Relaxed structures: K3Ta2NbO9

In K3Ta2NbO9, every K atom was replaced by Li, Na or Cs. Each began in the structure of K3Ta2NbO9, and the atoms and the lattice relaxed within its symmetry.

K3Ta2NbO9 (Cmmm), relaxed in PBEsol:
{"group": "Cmmm", "cell": {"a": 5.637, "b": 16.91, "c": 3.986}, "sites": [["K", "2c", 0, 0.5, 0.5], ["K", "4j", 0, 0.1662, 0.5], ["Nb", "2a", 0, 0, 0], ["O", "2d", 0, 0, 0.5], ["O", "4e", 0.25, 0.25, 0], ["O", "4j", 0, 0.3334, 0.5], ["O", "8p", 0.2499, 0.4166, 0], ["Ta", "4i", 0, 0.3332, 0]]}

K3Ta2NbO9 (Cmmm), relaxed in r2SCANh:
{"group": "Cmmm", "cell": {"a": 5.631, "b": 16.893, "c": 3.981}, "sites": [["K", "2c", 0, 0.5, 0.5], ["K", "4j", 0, 0.1663, 0.5], ["Nb", "2a", 0, 0, 0], ["O", "2d", 0, 0, 0.5], ["O", "4e", 0.25, 0.25, 0], ["O", "4j", 0, 0.3333, 0.5], ["O", "8p", 0.2499, 0.4166, 0], ["Ta", "4i", 0, 0.3332, 0]]}

Li3Ta2NbO9 (Cmmm), unstable to distortion according to a learned potential, relaxed in PBEsol:
{"group": "Cmmm", "cell": {"a": 5.53, "b": 16.776, "c": 3.923}, "sites": [["Li", "2c", 0, 0.5, 0.5], ["Li", "4j", 0, 0.1276, 0.5], ["Nb", "2a", 0, 0, 0], ["O", "2d", 0, 0, 0.5], ["O", "4e", 0.25, 0.25, 0], ["O", "4j", 0, 0.3431, 0.5], ["O", "8p", 0.2443, 0.0838, 0], ["Ta", "4i", 0, 0.3312, 0]]}

Li3Ta2NbO9 (Cmmm), unstable to distortion according to a learned potential, relaxed in r2SCAN:
{"group": "Cmmm", "cell": {"a": 5.536, "b": 16.781, "c": 3.927}, "sites": [["Li", "2c", 0, 0.5, 0.5], ["Li", "4j", 0, 0.1288, 0.5], ["Nb", "2a", 0, 0, 0], ["O", "2d", 0, 0, 0.5], ["O", "4e", 0.25, 0.25, 0], ["O", "4j", 0, 0.3424, 0.5], ["O", "8p", 0.2446, 0.0838, 0], ["Ta", "4i", 0, 0.3311, 0]]}

Li3Ta2NbO9 (Cmmm), unstable to distortion according to a learned potential, relaxed in r2SCANh:
{"group": "Cmmm", "cell": {"a": 5.522, "b": 16.738, "c": 3.917}, "sites": [["Li", "2c", 0, 0.5, 0.5], ["Li", "4j", 0, 0.1288, 0.5], ["Nb", "2a", 0, 0, 0], ["O", "2d", 0, 0, 0.5], ["O", "4e", 0.25, 0.25, 0], ["O", "4j", 0, 0.3425, 0.5], ["O", "8p", 0.2444, 0.0838, 0], ["Ta", "4i", 0, 0.3311, 0]]}

Na3Ta2NbO9 (Cmmm), relaxed in PBEsol:
{"group": "Cmmm", "cell": {"a": 5.579, "b": 16.737, "c": 3.945}, "sites": [["Na", "2c", 0, 0.5, 0.5], ["Na", "4j", 0, 0.1652, 0.5], ["Nb", "2a", 0, 0, 0], ["O", "2d", 0, 0, 0.5], ["O", "4e", 0.25, 0.25, 0], ["O", "4j", 0, 0.3338, 0.5], ["O", "8p", 0.2498, 0.0833, 0], ["Ta", "4i", 0, 0.3333, 0]]}

Na3Ta2NbO9 (Cmmm), relaxed in r2SCAN:
{"group": "Cmmm", "cell": {"a": 5.58, "b": 16.741, "c": 3.946}, "sites": [["Na", "2c", 0, 0.5, 0.5], ["Na", "4j", 0, 0.1654, 0.5], ["Nb", "2a", 0, 0, 0], ["O", "2d", 0, 0, 0.5], ["O", "4e", 0.25, 0.25, 0], ["O", "4j", 0, 0.3336, 0.5], ["O", "8p", 0.25, 0.4166, 0], ["Ta", "4i", 0, 0.3332, 0]]}

Na3Ta2NbO9 (Cmmm), relaxed in r2SCANh:
{"group": "Cmmm", "cell": {"a": 5.565, "b": 16.697, "c": 3.935}, "sites": [["Na", "2c", 0, 0.5, 0.5], ["Na", "4j", 0, 0.1653, 0.5], ["Nb", "2a", 0, 0, 0], ["O", "2d", 0, 0, 0.5], ["O", "4e", 0.25, 0.25, 0], ["O", "4j", 0, 0.3337, 0.5], ["O", "8p", 0.2498, 0.0834, 0], ["Ta", "4i", 0, 0.3332, 0]]}

Cs3Ta2NbO9 (Cmmm), unstable to distortion according to a learned potential, relaxed in PBEsol:
{"group": "Cmmm", "cell": {"a": 5.791, "b": 17.372, "c": 4.094}, "sites": [["Cs", "2c", 0, 0.5, 0.5], ["Cs", "4j", 0, 0.1662, 0.5], ["Nb", "2a", 0, 0, 0], ["O", "2d", 0, 0, 0.5], ["O", "4e", 0.25, 0.25, 0], ["O", "4j", 0, 0.3332, 0.5], ["O", "8p", 0.2495, 0.4165, 0], ["Ta", "4i", 0, 0.3331, 0]]}

Cs3Ta2NbO9 (Cmmm), unstable to distortion according to a learned potential, relaxed in r2SCAN:
{"group": "Cmmm", "cell": {"a": 5.818, "b": 17.454, "c": 4.113}, "sites": [["Cs", "2c", 0, 0.5, 0.5], ["Cs", "4j", 0, 0.1663, 0.5], ["Nb", "2a", 0, 0, 0], ["O", "2d", 0, 0, 0.5], ["O", "4e", 0.25, 0.25, 0], ["O", "4j", 0, 0.3331, 0.5], ["O", "8p", 0.2492, 0.4164, 0], ["Ta", "4i", 0, 0.333, 0]]}

Cs3Ta2NbO9 (Cmmm), unstable to distortion according to a learned potential, relaxed in r2SCANh:
{"group": "Cmmm", "cell": {"a": 5.801, "b": 17.404, "c": 4.102}, "sites": [["Cs", "2c", 0, 0.5, 0.5], ["Cs", "4j", 0, 0.1663, 0.5], ["Nb", "2a", 0, 0, 0], ["O", "2d", 0, 0, 0.5], ["O", "4e", 0.25, 0.25, 0], ["O", "4j", 0, 0.3331, 0.5], ["O", "8p", 0.2494, 0.4165, 0], ["Ta", "4i", 0, 0.3331, 0]]}
